Relaxed structures: WSi2C3

In WSi2C3, one C atom in 24 (site 4 of 6) was replaced by B, N or As. All runs used one cell of 48 atoms, in which the atoms and the lattice relaxed.

WSi2C3 (P3m1), relaxed in PBE (VASP):
{"group": "P3m1", "cell": {"a": 3.106, "c": 16.313}, "sites": [["C", "1a", 0, 0, 0.2154], ["C", "1a", 0, 0, 0.5254], ["C", "1b", "1/3", "2/3", 0.37], ["C", "1b", "1/3", "2/3", 0.8692], ["C", "1c", "2/3", "1/3", 0.0611], ["C", "1c", "2/3", "1/3", 0.7137], ["Si", "1a", 0, 0, 0.333], ["Si", "1b", "1/3", "2/3", 0.4884], ["Si", "1c", "2/3", "1/3", 0.1782], ["Si", "1c", "2/3", "1/3", 0.835], ["W", "1a", 0, 0, 0.656], ["W", "1b", "1/3", "2/3", 0.0009]]}

B substituting for C (site 4 of 6) in WSi2C3 (P3m1), 1 in 24, relaxed in PBE (VASP):
{"group": "P3m1", "cell": {"a": 6.245, "c": 16.297}, "sites": [["B", "1a", 0, 0, 0.2141], ["C", "1a", 0, 0, 0.5267], ["C", "1b", "1/3", "2/3", 0.0605], ["C", "1b", "1/3", "2/3", 0.7134], ["C", "1c", "2/3", "1/3", 0.3702], ["C", "1c", "2/3", "1/3", 0.8688], ["C", "3d", 0.1667, 0.3333, 0.869], ["C", "3d", 0.1676, 0.3353, 0.3717], ["C", "3d", 0.3339, 0.167, 0.7135], ["C", "3d", 0.3343, 0.1671, 0.0581], ["C", "3d", 0.5004, 0.0008, 0.5269], ["C", "3d", 0.5004, 0.0009, 0.2145], ["Si", "1a", 0, 0, 0.3342], ["Si", "1b", "1/3", "2/3", 0.1792], ["Si", "1b", "1/3", "2/3", 0.8345], ["Si", "1c", "2/3", "1/3", 0.4885], ["Si", "3d", 0.0006, 0.5003, 0.3329], ["Si", "3d", 0.167, 0.334, 0.489], ["Si", "3d", 0.3331, 0.1666, 0.8344], ["Si", "3d", 0.3362, 0.1681, 0.1788], ["W", "1a", 0, 0, 0.6569], ["W", "1c", "2/3", "1/3", 0.0001], ["W", "3d", 0.0001, 0.5, 0.6566], ["W", "3d", 0.1675, 0.3351, 0.0005]]}

N substituting for C (site 4 of 6) in WSi2C3 (P3m1), 1 in 24, relaxed in PBE (VASP):
{"group": "P3m1", "cell": {"a": 6.189, "c": 16.356}, "sites": [["C", "1a", 0, 0, 0.5248], ["C", "1b", "1/3", "2/3", 0.0618], ["C", "1b", "1/3", "2/3", 0.7138], ["C", "1c", "2/3", "1/3", 0.37], ["C", "1c", "2/3", "1/3", 0.8688], ["C", "3d", 0.0014, 0.5007, 0.2165], ["C", "3d", 0.1663, 0.3326, 0.3692], ["C", "3d", 0.1668, 0.3336, 0.8685], ["C", "3d", 0.3307, 0.1653, 0.0639], ["C", "3d", 0.3347, 0.1674, 0.7133], ["C", "3d", 0.5, 0, 0.5243], ["N", "1a", 0, 0, 0.217], ["Si", "1a", 0, 0, 0.3347], ["Si", "1b", "1/3", "2/3", 0.1768], ["Si", "1b", "1/3", "2/3", 0.8353], ["Si", "1c", "2/3", "1/3", 0.4882], ["Si", "3d", 0.1665, 0.333, 0.4885], ["Si", "3d", 0.3337, 0.1668, 0.836], ["Si", "3d", 0.3382, 0.1691, 0.1767], ["Si", "3d", 0.5003, 0.0007, 0.3332], ["W", "1a", 0, 0, 0.6556], ["W", "1c", "2/3", "1/3", 0.0008], ["W", "3d", 0.0011, 0.5006, 0.6553], ["W", "3d", 0.1664, 0.3327, 0.0004]]}

As substituting for C (site 4 of 6) in WSi2C3 (P3m1), 1 in 24, relaxed in PBE (VASP):
{"group": "P3m1", "cell": {"a": 6.268, "c": 16.467}, "sites": [["As", "1a", 0, 0, 0.2188], ["C", "1a", 0, 0, 0.5245], ["C", "1b", "1/3", "2/3", 0.0632], ["C", "1b", "1/3", "2/3", 0.7118], ["C", "1c", "2/3", "1/3", 0.3714], ["C", "1c", "2/3", "1/3", 0.8669], ["C", "3d", 0.0006, 0.5003, 0.2154], ["C", "3d", 0.1665, 0.333, 0.8674], ["C", "3d", 0.1704, 0.3408, 0.3746], ["C", "3d", 0.3312, 0.1656, 0.7139], ["C", "3d", 0.3323, 0.1662, 0.0556], ["C", "3d", 0.5009, 0.0017, 0.5278], ["Si", "1a", 0, 0, 0.3557], ["Si", "1b", "1/3", "2/3", 0.1764], ["Si", "1b", "1/3", "2/3", 0.8357], ["Si", "1c", "2/3", "1/3", 0.4904], ["Si", "3d", 0.1691, 0.3382, 0.4928], ["Si", "3d", 0.3328, 0.1664, 0.8339], ["Si", "3d", 0.3755, 0.1877, 0.1683], ["Si", "3d", 0.5008, 0.0016, 0.334], ["W", "1a", 0, 0, 0.6563], ["W", "1c", "2/3", "1/3", 0.9971], ["W", "3d", 0.1709, 0.3418, 0.9979], ["W", "3d", 0.5012, 0.0025, 0.6573]]}
